Nb6Ni6C (Fd-3m)

The starting structure is that of W6Ni6C (Fd-3m), with W replaced by Nb.

Method
VASP relaxed the atoms and the lattice in PBE, with PBE PAW potentials (C, Ni_pv, Nb_pv), a 520 eV cutoff, Gaussian smearing of 0.1 eV and 4×4×4 k-points along the computed cell's own vectors. The spins are collinear and spin–orbit coupling is left out, so no moment has an orbital part. An atom's moment is the part within a sphere round it, so the atoms' moments needn't add up to the cell's.

Computing times, on virtual CPUs of a shared Intel Xeon server
Method | k-points | Work | Runs | Total CPU time
PBE (VASP) | 4×4×4 | 1 cell of 26 atoms, relaxed | 4 | 4.2 h
A total includes any relaxation, mostly from another method's geometry, and further runs for band edges, spin states, other properties or references, whose cells and meshes can differ.

The PBE formation energy is against the pure elements, each relaxed by the same method, and has no fitted corrections. In a test on known compounds, such values lay typically 0.05 eV per atom from measured enthalpies, and over 0.18 in one case of ten. It doesn't show whether the crystal is stable against other compounds.

Structure
The crystal is cubic (Fd-3m). Its 26-atom cell in JSON:
{"lattice_angstrom": [[0.0, 5.6165, 5.6165], [5.6165, 0.0, 5.6165], [5.6165, 5.6165, 0.0]], "species": ["C", "C", "Ni", "Ni", "Ni", "Ni", "Ni", "Ni", "Ni", "Ni", "Ni", "Ni", "Ni", "Ni", "Nb", "Nb", "Nb", "Nb", "Nb", "Nb", "Nb", "Nb", "Nb", "Nb", "Nb", "Nb"], "fractional": [[0.75, 0.75, 0.75], [0.5, 0.5, 0.5], [0.9197, 0.9197, 0.2409], [0.9197, 0.2409, 0.9197], [0.2409, 0.9197, 0.9197], [0.9197, 0.9197, 0.9197], [0.3303, 0.3303, 0.0091], [0.3303, 0.0091, 0.3303], [0.0091, 0.3303, 0.3303], [0.3303, 0.3303, 0.3303], [0.125, 0.125, 0.625], [0.125, 0.625, 0.125], [0.625, 0.125, 0.125], [0.125, 0.125, 0.125], [0.5529, 0.5529, 0.9471], [0.9471, 0.5529, 0.9471], [0.5529, 0.9471, 0.9471], [0.9471, 0.9471, 0.5529], [0.5529, 0.9471, 0.5529], [0.9471, 0.5529, 0.5529], [0.6971, 0.6971, 0.3029], [0.3029, 0.6971, 0.3029], [0.6971, 0.3029, 0.3029], [0.3029, 0.3029, 0.6971], [0.6971, 0.3029, 0.6971], [0.3029, 0.6971, 0.6971]]}

Spin moments in μB, in the same order of atoms:
PBE: 0.00 0.00 0.00 0.00 0.00 0.00 0.00 0.00 0.00 0.00 0.00 0.00 0.00 0.00 0.00 0.00 0.00 0.00 0.00 0.00 0.00 0.00 0.00 0.00 0.00 0.00

Results
Net spin moment of the 26-atom cell: PBE gives 0.00 μB
Formation energy: PBE gives −0.289 eV/atom
Volume: PBE gives 13.63 Å³ per atom

In PBE the state given has no atom with a moment of 0.1 μB or more, and no gap or one of under 0.1 eV. Its spins started with sizes of 1.5 μB on Ni. The crystal was first relaxed from a start with parallel spins, and two other patterns of signs were then tried at that geometry. Both ended with much the same moments as the first. An order that wasn't tried may lie lower. The relaxation kept the symmetry of the atoms and their starting spins. Any distortions of under 0.02 Å were then averaged out.